Relaxed structures: Ac2NOCl

In Ac2NOCl, one Cl atom in 9 was replaced by Br or I. All runs used one cell of 45 atoms, in which the atoms and the lattice relaxed.

Ac2NOCl (P3m1), relaxed in HSE06 (our DFT code):
{"group": "P3m1", "cell": {"a": 4.218, "c": 7.581}, "sites": [["Ac", "1a", 0, 0, 0.9998], ["Ac", "1b", "1/3", "2/3", 0.606], ["Cl", "1c", "2/3", "1/3", 0.3127], ["N", "1b", "1/3", "2/3", 0.9212], ["O", "1a", 0, 0, 0.6604]]}

Ac2NOCl (P3m1), relaxed in optPBE-vdW (VASP):
{"group": "P3m1", "cell": {"a": 4.249, "c": 7.588}, "sites": [["Ac", "1a", 0, 0, 0.0022], ["Ac", "1b", "1/3", "2/3", 0.6044], ["Cl", "1c", "2/3", "1/3", 0.3119], ["N", "1b", "1/3", "2/3", 0.923], ["O", "1a", 0, 0, 0.6585]]}

Br substituting for Cl in Ac2NOCl (P3m1), 1 in 9, relaxed in HSE06 (our DFT code):
{"group": "R3m", "cell": {"a": 12.657, "c": 22.876}, "sites": [["Ac", "9b", 0.1107, 0.5554, 0.5546], ["Ac", "9b", 0.111, 0.5555, 0.8888], ["Ac", "9b", 0.111, 0.5555, 0.2218], ["Ac", "9b", 0.2219, 0.4438, 0.7584], ["Ac", "9b", 0.2221, 0.4442, 0.4242], ["Ac", "9b", 0.2222, 0.4443, 0.0912], ["Br", "3a", 0, 0, 0.9915], ["Cl", "3a", 0, 0, 0.3267], ["Cl", "3a", 0, 0, 0.6599], ["Cl", "18c", 0.0001, 0.3334, 0.66], ["N", "9b", 0.2219, 0.111, 0.1961], ["N", "9b", 0.2221, 0.4442, 0.5287], ["N", "9b", 0.2222, 0.1111, 0.5291], ["O", "9b", 0.111, 0.222, 0.7758], ["O", "9b", 0.111, 0.2221, 0.4425], ["O", "9b", 0.1111, 0.2222, 0.1096]]}

Br substituting for Cl in Ac2NOCl (P3m1), 1 in 9, relaxed in PBEsol (our DFT code):
{"group": "R3m", "cell": {"a": 12.581, "c": 22.402}, "sites": [["Ac", "9b", 0.1105, 0.5553, 0.5558], ["Ac", "9b", 0.111, 0.5555, 0.8901], ["Ac", "9b", 0.111, 0.5555, 0.223], ["Ac", "9b", 0.2219, 0.4437, 0.7572], ["Ac", "9b", 0.2221, 0.4442, 0.4229], ["Ac", "9b", 0.2221, 0.4443, 0.0899], ["Br", "3a", 0, 0, 0.9914], ["Cl", "3a", 0, 0, 0.3265], ["Cl", "3a", 0, 0, 0.6595], ["Cl", "18c", 0.0004, 0.3336, 0.6597], ["N", "9b", 0.2218, 0.1109, 0.1968], ["N", "9b", 0.2222, 0.4443, 0.5293], ["N", "9b", 0.2222, 0.1111, 0.5298], ["O", "9b", 0.111, 0.2219, 0.7754], ["O", "9b", 0.111, 0.2221, 0.4421], ["O", "9b", 0.1111, 0.2222, 0.1093]]}

Br substituting for Cl in Ac2NOCl (P3m1), 1 in 9, relaxed in r2SCAN (our DFT code):
{"group": "R3m", "cell": {"a": 12.698, "c": 22.808}, "sites": [["Ac", "9b", 0.1106, 0.5553, 0.5552], ["Ac", "9b", 0.111, 0.5555, 0.8895], ["Ac", "9b", 0.111, 0.5555, 0.2225], ["Ac", "9b", 0.2219, 0.4437, 0.758], ["Ac", "9b", 0.2221, 0.4442, 0.4237], ["Ac", "9b", 0.2221, 0.4443, 0.0907], ["Br", "3a", 0, 0, 0.9915], ["Cl", "3a", 0, 0, 0.3265], ["Cl", "3a", 0, 0, 0.6596], ["Cl", "18c", 0.0003, 0.3335, 0.6597], ["N", "9b", 0.2219, 0.1109, 0.1964], ["N", "9b", 0.2221, 0.4442, 0.5289], ["N", "9b", 0.2222, 0.1111, 0.5294], ["O", "9b", 0.111, 0.222, 0.7755], ["O", "9b", 0.111, 0.2221, 0.4421], ["O", "9b", 0.1111, 0.2222, 0.1093]]}

Br substituting for Cl in Ac2NOCl (P3m1), 1 in 9, relaxed in optPBE-vdW (VASP):
{"group": "R3m", "cell": {"a": 12.75, "c": 22.907}, "sites": [["Ac", "9b", 0.1106, 0.5553, 0.5553], ["Ac", "9b", 0.1109, 0.5555, 0.8897], ["Ac", "9b", 0.111, 0.5555, 0.2226], ["Ac", "9b", 0.2219, 0.4437, 0.758], ["Ac", "9b", 0.2221, 0.4442, 0.4236], ["Ac", "9b", 0.2221, 0.4443, 0.0907], ["Br", "3a", 0, 0, 0.9915], ["Cl", "3a", 0, 0, 0.3264], ["Cl", "3a", 0, 0, 0.6596], ["Cl", "18c", 0.0003, 0.3335, 0.6597], ["N", "9b", 0.2218, 0.1109, 0.1967], ["N", "9b", 0.2221, 0.4442, 0.5292], ["N", "9b", 0.2222, 0.1111, 0.5297], ["O", "9b", 0.111, 0.222, 0.7751], ["O", "9b", 0.111, 0.2221, 0.4418], ["O", "9b", 0.1111, 0.2222, 0.109]]}

I substituting for Cl in Ac2NOCl (P3m1), 1 in 9, relaxed in HSE06 (our DFT code):
{"group": "R3m", "cell": {"a": 12.664, "c": 23.122}, "sites": [["Ac", "9b", 0.1098, 0.5549, 0.5529], ["Ac", "9b", 0.1107, 0.5553, 0.8888], ["Ac", "9b", 0.1109, 0.5555, 0.2212], ["Ac", "9b", 0.2215, 0.4429, 0.7599], ["Ac", "9b", 0.2219, 0.4438, 0.424], ["Ac", "9b", 0.2221, 0.4441, 0.0917], ["Cl", "3a", 0, 0, 0.3272], ["Cl", "3a", 0, 0, 0.6601], ["Cl", "18c", 0, 0.3332, 0.6603], ["I", "3a", 0, 0, 0.9902], ["N", "9b", 0.2213, 0.1106, 0.1962], ["N", "9b", 0.222, 0.444, 0.5276], ["N", "9b", 0.2221, 0.1111, 0.5288], ["O", "9b", 0.1109, 0.2217, 0.7759], ["O", "9b", 0.1109, 0.2219, 0.4427], ["O", "9b", 0.111, 0.5555, 0.7772]]}

I substituting for Cl in Ac2NOCl (P3m1), 1 in 9, relaxed in PBEsol (our DFT code):
{"group": "R3m", "cell": {"a": 12.586, "c": 22.656}, "sites": [["Ac", "9b", 0.1094, 0.5547, 0.5541], ["Ac", "9b", 0.1107, 0.5553, 0.8901], ["Ac", "9b", 0.1109, 0.5554, 0.2224], ["Ac", "9b", 0.2214, 0.4427, 0.7587], ["Ac", "9b", 0.2219, 0.4438, 0.4228], ["Ac", "9b", 0.222, 0.4441, 0.0905], ["Cl", "3a", 0, 0, 0.327], ["Cl", "3a", 0, 0, 0.6596], ["Cl", "18c", 0.0006, 0.3338, 0.66], ["I", "3a", 0, 0, 0.9901], ["N", "9b", 0.2209, 0.1105, 0.1969], ["N", "9b", 0.2221, 0.111, 0.5294], ["N", "9b", 0.2221, 0.4442, 0.5282], ["O", "9b", 0.1107, 0.2214, 0.7754], ["O", "9b", 0.111, 0.2219, 0.4424], ["O", "9b", 0.1111, 0.5555, 0.777]]}

I substituting for Cl in Ac2NOCl (P3m1), 1 in 9, relaxed in r2SCAN (our DFT code):
{"group": "R3m", "cell": {"a": 12.704, "c": 23.063}, "sites": [["Ac", "9b", 0.1096, 0.5548, 0.5535], ["Ac", "9b", 0.1106, 0.5553, 0.8896], ["Ac", "9b", 0.1109, 0.5555, 0.2219], ["Ac", "9b", 0.2214, 0.4428, 0.7596], ["Ac", "9b", 0.2219, 0.4438, 0.4235], ["Ac", "9b", 0.2221, 0.4441, 0.0912], ["Cl", "3a", 0, 0, 0.3269], ["Cl", "3a", 0, 0, 0.6597], ["Cl", "18c", 0.0003, 0.3335, 0.66], ["I", "3a", 0, 0, 0.9904], ["N", "9b", 0.2212, 0.1106, 0.1966], ["N", "9b", 0.222, 0.4439, 0.5278], ["N", "9b", 0.2221, 0.111, 0.5291], ["O", "9b", 0.1108, 0.2216, 0.7755], ["O", "9b", 0.1109, 0.2218, 0.4424], ["O", "9b", 0.111, 0.5555, 0.7771]]}

I substituting for Cl in Ac2NOCl (P3m1), 1 in 9, relaxed in optPBE-vdW (VASP):
{"group": "R3m", "cell": {"a": 12.756, "c": 23.158}, "sites": [["Ac", "9b", 0.1096, 0.5548, 0.5536], ["Ac", "9b", 0.1106, 0.5553, 0.8898], ["Ac", "9b", 0.1109, 0.5555, 0.222], ["Ac", "9b", 0.2214, 0.4428, 0.7596], ["Ac", "9b", 0.2219, 0.4438, 0.4235], ["Ac", "9b", 0.2221, 0.4441, 0.0912], ["Cl", "3a", 0, 0, 0.3268], ["Cl", "3a", 0, 0, 0.6596], ["Cl", "18c", 0.0003, 0.3335, 0.6599], ["I", "3a", 0, 0, 0.9904], ["N", "9b", 0.2211, 0.1106, 0.1969], ["N", "9b", 0.222, 0.4439, 0.528], ["N", "9b", 0.222, 0.111, 0.5294], ["O", "9b", 0.1108, 0.2216, 0.7752], ["O", "9b", 0.1109, 0.2219, 0.442], ["O", "9b", 0.111, 0.5555, 0.7768]]}
